Relaxed structures: Ta4IrCo

Films of Ta4IrCo with (101) faces were cut to different thicknesses. Each has the bulk's composition, and bare surfaces. The in-plane lattice was held at the bulk's, and all atoms relaxed.

Ta4IrCo (P4/mcc), relaxed in PBEsol:
{"group": "P4/mcc", "cell": {"a": 6.166, "c": 5.081}, "sites": [["Co", "2a", 0, 0, 0.25], ["Ir", "2c", 0.5, 0.5, 0.25], ["Ta", "8m", 0.1507, 0.3324, 0]]}

The (101) surface of Ta4IrCo (P4/mcc), 3.9 Å film, relaxed in r2SCAN:
12
Lattice="6.1886 0 0 0 8.0328 0 0 0 15.7396" pbc="T T F"
Ir 2.81 1.744 6.81
Ta 5.429 3.113 6.818
Ta 2.155 7.083 6.905
Co 5.996 5.706 6.976
Ta 5.252 0.062 7.218
Ta 2.092 4.165 7.213
Ta 0.937 1.465 8.522
Ta 4.097 5.395 8.526
Ta 4.033 2.477 8.834
Co 0.192 3.854 8.764
Ta 0.759 6.447 8.922
Ir 3.379 7.816 8.929

The (101) surface of Ta4IrCo (P4/mcc), 3.9 Å film, relaxed in PBEsol:
12
Lattice="6.1655 0 0 0 7.9896 0 0 0 15.7396" pbc="T T F"
Ir 2.824 1.719 6.826
Ta 5.393 3.086 6.823
Ta 2.145 7.034 6.879
Co 5.978 5.668 6.975
Ta 5.235 0.062 7.22
Ta 2.088 4.136 7.224
Ta 0.931 1.457 8.519
Ta 4.077 5.373 8.516
Co 0.188 3.841 8.765
Ta 4.021 2.475 8.861
Ta 0.773 6.423 8.916
Ir 3.341 7.79 8.913

The (101) surface of Ta4IrCo (P4/mcc), 5.9 Å film, relaxed in r2SCAN:
18
Lattice="6.1886 0 0 0 8.0328 0 0 0 17.7009" pbc="T T F"
Ir 3.199 1.655 6.736
Ta 5.22 3.368 6.72
Ta 1.823 7.307 6.702
Co 0.086 5.583 6.966
Ta 5.255 7.987 7.334
Ta 2.14 4.012 7.367
Ta 0.947 1.572 8.495
Ta 4.104 5.468 8.557
Co 6.18 3.967 8.85
Ir 3.118 7.983 8.85
Ta 4.104 2.465 9.144
Ta 0.947 6.362 9.206
Ta 2.14 3.921 10.334
Ta 5.255 7.979 10.367
Co 0.086 2.351 10.734
Ta 1.823 0.627 10.999
Ta 5.22 4.566 10.981
Ir 3.199 6.279 10.965

The (101) surface of Ta4IrCo (P4/mcc), 5.9 Å film, relaxed in PBEsol:
18
Lattice="6.1655 0 0 0 7.9896 0 0 0 17.7009" pbc="T T F"
Ta 5.187 3.316 6.743
Ta 1.826 7.257 6.715
Ir 3.179 1.622 6.752
Co 0.093 5.528 6.965
Ta 5.242 7.932 7.346
Ta 2.131 3.984 7.378
Ta 0.937 1.558 8.493
Ta 4.09 5.436 8.537
Co 0.005 3.946 8.85
Ir 3.104 7.94 8.85
Ta 4.09 2.455 9.164
Ta 0.937 6.333 9.208
Ta 2.131 3.907 10.323
Ta 5.242 7.949 10.355
Co 0.093 2.364 10.736
Ir 3.179 6.269 10.949
Ta 1.826 0.635 10.986
Ta 5.187 4.576 10.958

The (101) surface of Ta4IrCo (P4/mcc), 7.8 Å film, relaxed in r2SCAN:
24
Lattice="6.1886 0 0 0 8.0328 0 0 0 19.6622" pbc="T T F"
Ta 1.74 7.418 6.639
Ir 3.134 1.724 6.742
Ta 5.151 3.38 6.754
Co 0.047 5.627 6.988
Ta 5.199 0.008 7.309
Ta 2.059 4.021 7.378
Ta 0.931 1.548 8.538
Ta 4.104 5.436 8.582
Ir 3.09 7.893 8.706
Co 0.005 3.899 8.844
Ta 4.071 2.382 9.217
Ta 0.914 6.306 9.172
Ta 2.118 3.926 10.446
Ta 5.275 0.002 10.49
Co 6.184 2.409 10.819
Ir 3.099 6.447 10.956
Ta 2.085 0.872 11.08
Ta 5.258 4.76 11.124
Ta 4.13 2.286 12.284
Ta 0.99 6.299 12.353
Co 6.141 0.68 12.675
Ta 1.037 2.927 12.908
Ir 3.055 4.583 12.92
Ta 4.448 6.923 13.023

The (101) surface of Ta4IrCo (P4/mcc), 7.8 Å film, relaxed in PBEsol:
24
Lattice="6.1655 0 0 0 7.9896 0 0 0 19.6622" pbc="T T F"
Ta 1.744 7.352 6.667
Ir 3.13 1.683 6.751
Ta 5.169 3.307 6.776
Co 0.049 5.56 6.998
Ta 5.191 7.978 7.317
Ta 2.062 3.983 7.402
Ta 0.928 1.529 8.536
Ta 4.102 5.399 8.585
Ir 3.089 7.863 8.731
Co 0.01 3.885 8.872
Ta 4.061 2.377 9.219
Ta 0.909 6.276 9.186
Ta 2.104 3.897 10.443
Ta 5.257 7.987 10.476
Co 6.156 2.389 10.791
Ir 3.076 6.4 10.932
Ta 2.064 0.875 11.078
Ta 5.238 4.744 11.126
Ta 4.104 2.29 12.261
Ta 0.975 6.285 12.345
Co 6.117 0.714 12.664
Ta 0.996 2.967 12.886
Ir 3.036 4.591 12.911
Ta 4.422 6.911 12.995

The (101) surface of Ta4IrCo (P4/mcc), 9.8 Å film, relaxed in r2SCAN:
30
Lattice="6.1886 0 0 0 8.0328 0 0 0 21.6235" pbc="T T F"
Ir 3.149 1.692 6.711
Ta 1.778 7.351 6.657
Ta 5.237 3.28 6.76
Co 0.084 5.589 6.971
Ta 5.233 0.01 7.331
Ta 2.101 3.98 7.397
Ta 0.958 1.538 8.543
Ta 4.158 5.418 8.521
Ir 3.11 7.925 8.716
Co 0.021 3.906 8.863
Ta 4.104 2.383 9.228
Ta 0.934 6.309 9.197
Ta 2.095 3.871 10.466
Ta 5.273 8.008 10.478
Co 0.006 2.341 10.812
Ir 3.126 6.357 10.812
Ta 5.273 4.706 11.145
Ta 2.095 0.81 11.158
Ta 4.104 2.298 12.396
Ta 0.934 6.405 12.426
Co 0.021 0.775 12.76
Ir 3.11 4.789 12.907
Ta 0.958 3.143 13.08
Ta 4.158 7.296 13.102
Ta 2.101 0.701 14.226
Ta 5.233 4.671 14.292
Co 0.084 7.125 14.652
Ta 5.237 1.402 14.864
Ir 3.149 2.989 14.913
Ta 1.778 5.363 14.966

The (101) surface of Ta4IrCo (P4/mcc), 9.8 Å film, relaxed in PBEsol:
30
Lattice="6.1655 0 0 0 7.9896 0 0 0 21.6235" pbc="T T F"
Ir 3.137 1.649 6.732
Ta 1.786 7.273 6.687
Ta 5.227 3.221 6.787
Co 0.082 5.522 6.987
Ta 5.222 7.971 7.347
Ta 2.097 3.941 7.422
Ta 0.948 1.513 8.549
Ta 4.135 5.377 8.524
Ir 3.103 7.889 8.745
Co 0.021 3.878 8.883
Ta 4.088 2.373 9.24
Ta 0.925 6.272 9.209
Ta 2.08 3.846 10.466
Ta 5.25 7.956 10.48
Co -0.001 2.328 10.812
Ir 3.11 6.323 10.812
Ta 5.25 4.69 11.143
Ta 2.08 0.81 11.157
Ta 4.088 2.283 12.383
Ta 0.925 6.374 12.414
Co 0.021 0.778 12.74
Ir 3.103 4.757 12.878
Ta 0.948 3.143 13.074
Ta 4.135 7.268 13.1
Ta 2.097 0.715 14.201
Ta 5.222 4.674 14.276
Co 0.082 7.123 14.637
Ta 5.227 1.435 14.836
Ir 3.137 3.007 14.892
Ta 1.786 5.372 14.937
